Relaxed structures: SiO2

A uniaxial stress strained SiO2 along [110]. Positive strain is tensile. The atoms and the rest of the lattice relaxed, so that the only stress is the imposed one.

SiO2 (I-42d), relaxed in r2SCAN+rVV10 (VASP):
{"group": "I-42d", "cell": {"a": 4.866, "c": 7.302}, "sites": [["O", "8d", 0.111, 0.75, 0.125], ["Si", "4a", 0, 0, 0]]}

SiO2 (I-42d), relaxed in optB88-vdW (SIESTA):
{"group": "I-42d", "cell": {"a": 4.675, "c": 7.411}, "sites": [["O", "8d", 0.1482, 0.75, 0.125], ["Si", "4a", 0, 0, 0]]}

SiO2 (I-42d), -2% uniaxial strain along [110], relaxed in r2SCAN (VASP):
{"group": "Fdd2", "cell": {"a": 6.877, "b": 6.992, "c": 7.358}, "sites": [["O", "16b", 0.0731, 0.1757, 0.1249], ["Si", "8a", 0, 0, 0.0003]]}

SiO2 (I-42d), -2% uniaxial strain along [110], relaxed in PBEsol (VASP):
{"group": "Fdd2", "cell": {"a": 6.933, "b": 7.049, "c": 7.384}, "sites": [["O", "16b", 0.074, 0.1748, 0.1248], ["Si", "8a", 0, 0, 0.0003]]}

SiO2 (I-42d), -2% uniaxial strain along [110], relaxed in r2SCAN+rVV10 (VASP):
{"group": "Fdd2", "cell": {"a": 6.745, "b": 6.852, "c": 7.34}, "sites": [["O", "16b", 0.0657, 0.1831, 0.1248], ["Si", "8a", 0, 0, 0.0003]]}

SiO2 (I-42d), -2% uniaxial strain along [110], relaxed in mBEEF (VASP):
{"group": "Fdd2", "cell": {"a": 6.928, "b": 7.041, "c": 7.346}, "sites": [["O", "16b", 0.0781, 0.1709, 0.1249], ["Si", "8a", 0, 0, 0.0003]]}

SiO2 (I-42d), -2% uniaxial strain along [110], relaxed in optB88-vdW (SIESTA):
{"group": "Fdd2", "cell": {"a": 6.48, "b": 6.584, "c": 7.471}, "sites": [["O", "16b", 0.0477, 0.2006, 0.1248], ["Si", "8a", 0, 0, 0.0004]]}

SiO2 (I-42d), -1% uniaxial strain along [110], relaxed in r2SCAN (VASP):
{"group": "Fdd2", "cell": {"a": 6.948, "b": 7.008, "c": 7.342}, "sites": [["O", "16b", 0.0753, 0.1741, 0.1249], ["Si", "8a", 0, 0, 0.0002]]}

SiO2 (I-42d), -1% uniaxial strain along [110], relaxed in PBEsol (VASP):
{"group": "Fdd2", "cell": {"a": 7.003, "b": 7.061, "c": 7.368}, "sites": [["O", "16b", 0.0761, 0.1733, 0.1249], ["Si", "8a", 0, 0, 0.0001]]}

SiO2 (I-42d), -1% uniaxial strain along [110], relaxed in r2SCAN+rVV10 (VASP):
{"group": "Fdd2", "cell": {"a": 6.813, "b": 6.866, "c": 7.32}, "sites": [["O", "16b", 0.0676, 0.1818, 0.1249], ["Si", "8a", 0, 0, 0.0002]]}

SiO2 (I-42d), -1% uniaxial strain along [110], relaxed in mBEEF (VASP):
{"group": "Fdd2", "cell": {"a": 6.999, "b": 7.059, "c": 7.33}, "sites": [["O", "16b", 0.0805, 0.169, 0.1249], ["Si", "8a", 0, 0, 0.0001]]}

SiO2 (I-42d), -1% uniaxial strain along [110], relaxed in optB88-vdW (SIESTA):
{"group": "Fdd2", "cell": {"a": 6.546, "b": 6.598, "c": 7.442}, "sites": [["O", "16b", 0.0493, 0.1999, 0.1249], ["Si", "8a", 0, 0, 0.0002]]}

SiO2 (I-42d), +1% uniaxial strain along [110], relaxed in r2SCAN (VASP):
{"group": "Fdd2", "cell": {"a": 7.038, "b": 7.088, "c": 7.311}, "sites": [["O", "16b", 0.0793, 0.1703, 0.3749], ["Si", "8a", 0, 0, 0.2501]]}

SiO2 (I-42d), +1% uniaxial strain along [110], relaxed in PBEsol (VASP):
{"group": "Fdd2", "cell": {"a": 7.09, "b": 7.145, "c": 7.338}, "sites": [["O", "16b", 0.0802, 0.1693, 0.3749], ["Si", "8a", 0, 0, 0.2501]]}

SiO2 (I-42d), +1% uniaxial strain along [110], relaxed in r2SCAN+rVV10 (VASP):
{"group": "Fdd2", "cell": {"a": 6.898, "b": 6.951, "c": 7.284}, "sites": [["O", "16b", 0.071, 0.1784, 0.3749], ["Si", "8a", 0, 0, 0.2502]]}

SiO2 (I-42d), +1% uniaxial strain along [110], relaxed in mBEEF (VASP):
{"group": "Fdd2", "cell": {"a": 7.082, "b": 7.141, "c": 7.299}, "sites": [["O", "16b", 0.0845, 0.165, 0.3749], ["Si", "8a", 0, 0, 0.2501]]}

SiO2 (I-42d), +1% uniaxial strain along [110], relaxed in optB88-vdW (SIESTA):
{"group": "Fdd2", "cell": {"a": 6.625, "b": 6.678, "c": 7.384}, "sites": [["O", "16b", 0.0518, 0.1974, 0.3749], ["Si", "8a", 0, 0, 0.2502]]}

SiO2 (I-42d), +2% uniaxial strain along [110], relaxed in r2SCAN (VASP):
{"group": "Fdd2", "cell": {"a": 7.053, "b": 7.158, "c": 7.296}, "sites": [["O", "16b", 0.0811, 0.168, 0.3749], ["Si", "8a", 0, 0, 0.2502]]}

SiO2 (I-42d), +2% uniaxial strain along [110], relaxed in PBEsol (VASP):
{"group": "Fdd2", "cell": {"a": 7.105, "b": 7.216, "c": 7.325}, "sites": [["O", "16b", 0.0822, 0.1669, 0.3749], ["Si", "8a", 0, 0, 0.2503]]}

SiO2 (I-42d), +2% uniaxial strain along [110], relaxed in r2SCAN+rVV10 (VASP):
{"group": "Fdd2", "cell": {"a": 6.916, "b": 7.02, "c": 7.268}, "sites": [["O", "16b", 0.0727, 0.1763, 0.3749], ["Si", "8a", 0, 0, 0.2503]]}

SiO2 (I-42d), +2% uniaxial strain along [110], relaxed in mBEEF (VASP):
{"group": "Fdd2", "cell": {"a": 7.091, "b": 7.211, "c": 7.281}, "sites": [["O", "16b", 0.0863, 0.1628, 0.3749], ["Si", "8a", 0, 0, 0.2502]]}

SiO2 (I-42d), +2% uniaxial strain along [110], relaxed in optB88-vdW (SIESTA):
{"group": "Fdd2", "cell": {"a": 6.639, "b": 6.744, "c": 7.354}, "sites": [["O", "16b", 0.0525, 0.196, 0.3748], ["Si", "8a", 0, 0, 0.2504]]}

SiO2 (I-42d), +2% uniaxial strain along [110], other dimensions held, relaxed in r2SCAN (VASP):
{"group": "Fdd2", "cell": {"a": 7.018, "b": 7.158, "c": 7.325}, "sites": [["O", "16b", 0.0806, 0.1682, 0.3748], ["Si", "8a", 0, 0, 0.2503]]}

SiO2 (I-42d), +2% uniaxial strain along [110], other dimensions held, relaxed in PBEsol (VASP):
{"group": "Fdd2", "cell": {"a": 7.074, "b": 7.216, "c": 7.353}, "sites": [["O", "16b", 0.0818, 0.167, 0.3748], ["Si", "8a", 0, 0, 0.2503]]}

SiO2 (I-42d), +2% uniaxial strain along [110], other dimensions held, relaxed in r2SCAN+rVV10 (VASP):
{"group": "Fdd2", "cell": {"a": 6.882, "b": 7.02, "c": 7.302}, "sites": [["O", "16b", 0.0723, 0.1763, 0.3748], ["Si", "8a", 0, 0, 0.2504]]}

SiO2 (I-42d), +2% uniaxial strain along [110], other dimensions held, relaxed in mBEEF (VASP):
{"group": "Fdd2", "cell": {"a": 7.07, "b": 7.211, "c": 7.315}, "sites": [["O", "16b", 0.0865, 0.1625, 0.3749], ["Si", "8a", 0, 0, 0.2503]]}

SiO2 (I-42d), +2% uniaxial strain along [110], other dimensions held, relaxed in optB88-vdW (SIESTA):
{"group": "Fdd2", "cell": {"a": 6.612, "b": 6.744, "c": 7.411}, "sites": [["O", "16b", 0.0526, 0.1954, 0.3748], ["Si", "8a", 0, 0, 0.2505]]}
